Relaxed structures: HfTi2W3N6

In HfTi2W3N6, every Hf atom was replaced by Zr or Nb. Each began in the structure of HfTi2W3N6, and the atoms and the lattice relaxed within its symmetry.

HfTi2W3N6 (P3m1), unstable to distortion according to a learned potential, relaxed in RPBE (VASP):
{"group": "P3m1", "cell": {"a": 2.915, "c": 17.136}, "sites": [["Hf", "1a", 0, 0, 0.6648], ["N", "1b", "1/3", "2/3", 0.2493], ["N", "1b", "1/3", "2/3", 0.5746], ["N", "1b", "1/3", "2/3", 0.9229], ["N", "1c", "2/3", "1/3", 0.0909], ["N", "1c", "2/3", "1/3", 0.407], ["N", "1c", "2/3", "1/3", 0.7553], ["Ti", "1a", 0, 0, 0.1706], ["Ti", "1a", 0, 0, 0.3277], ["W", "1a", 0, 0, 0.0074], ["W", "1a", 0, 0, 0.4913], ["W", "1a", 0, 0, 0.8383]]}

ZrTi2W3N6 (P3m1), unstable to distortion according to a learned potential, relaxed in PBEsol (Quantum ESPRESSO):
{"group": "P3m1", "cell": {"a": 2.872, "c": 16.955}, "sites": [["N", "1b", "1/3", "2/3", 0.2488], ["N", "1b", "1/3", "2/3", 0.5713], ["N", "1b", "1/3", "2/3", 0.9241], ["N", "1c", "2/3", "1/3", 0.0915], ["N", "1c", "2/3", "1/3", 0.4057], ["N", "1c", "2/3", "1/3", 0.7587], ["Ti", "1a", 0, 0, 0.1708], ["Ti", "1a", 0, 0, 0.3269], ["W", "1a", 0, 0, 0.008], ["W", "1a", 0, 0, 0.4901], ["W", "1a", 0, 0, 0.8393], ["Zr", "1a", 0, 0, 0.6647]]}

NbTi2W3N6 (P3m1), relaxed in PBEsol (Quantum ESPRESSO):
{"group": "P3m1", "cell": {"a": 2.85, "c": 16.862}, "sites": [["N", "1b", "1/3", "2/3", 0.2496], ["N", "1b", "1/3", "2/3", 0.577], ["N", "1b", "1/3", "2/3", 0.9212], ["N", "1c", "2/3", "1/3", 0.0907], ["N", "1c", "2/3", "1/3", 0.4086], ["N", "1c", "2/3", "1/3", 0.7531], ["Nb", "1a", 0, 0, 0.6649], ["Ti", "1a", 0, 0, 0.1708], ["Ti", "1a", 0, 0, 0.3286], ["W", "1a", 0, 0, 0.0064], ["W", "1a", 0, 0, 0.493], ["W", "1a", 0, 0, 0.8361]]}

NbTi2W3N6 (P3m1), relaxed in RPBE (VASP):
{"group": "P3m1", "cell": {"a": 2.895, "c": 17.088}, "sites": [["N", "1b", "1/3", "2/3", 0.2496], ["N", "1b", "1/3", "2/3", 0.5771], ["N", "1b", "1/3", "2/3", 0.921], ["N", "1c", "2/3", "1/3", 0.0904], ["N", "1c", "2/3", "1/3", 0.4089], ["N", "1c", "2/3", "1/3", 0.7531], ["Nb", "1a", 0, 0, 0.6649], ["Ti", "1a", 0, 0, 0.1708], ["Ti", "1a", 0, 0, 0.3287], ["W", "1a", 0, 0, 0.0063], ["W", "1a", 0, 0, 0.4932], ["W", "1a", 0, 0, 0.836]]}
